Relaxed structures: Ta

The outermost plane of Ta on both faces of a (110) film of Ta was replaced by Ti, Mo or W. The film has 6 atoms in its cell. They relaxed, at the in-plane lattice that an earlier step gave it.

A (110) film of Ta, about 14 Å thick, relaxed in PBEsol (GPAW):
6
Lattice="2.8413 0 0 -0.9471 2.6788 0 0 0 24.5998" pbc="T T F"
Ta 0.947 1.339 6.586
Ta 0 0 8.819
Ta 0.947 1.339 11.139
Ta 0 0 13.461
Ta 0.947 1.339 15.781
Ta 0 0 18.014

A (110) film of Ta, about 14 Å thick, with Ti for the outermost Ta, spin-polarized, relaxed in PBEsol (GPAW):
6
Lattice="2.8413 0 0 -0.9471 2.6788 0 0 0 24.4113" pbc="T T F"
Ti 0.947 1.339 6.572
Ta 0 0 8.713
Ta 0.947 1.339 11.044
Ta 0 0 13.367
Ta 0.947 1.339 15.699
Ti 0 0 17.839

A (110) film of Ta, about 14 Å thick, with Mo for the outermost Ta, relaxed in PBEsol (GPAW):
6
Lattice="2.8413 0 0 -0.9471 2.6788 0 0 0 24.4113" pbc="T T F"
Mo 0.947 1.339 6.645
Ta 0 0 8.712
Ta 0.947 1.339 11.067
Ta 0 0 13.345
Ta 0.947 1.339 15.699
Mo 0 0 17.767

A (110) film of Ta, about 14 Å thick, with W for the outermost Ta, relaxed in PBEsol (GPAW):
6
Lattice="2.8413 0 0 -0.9471 2.6788 0 0 0 24.4113" pbc="T T F"
W 0.947 1.339 6.603
Ta 0 0 8.709
Ta 0.947 1.339 11.061
Ta 0 0 13.35
Ta 0.947 1.339 15.702
W 0 0 17.809
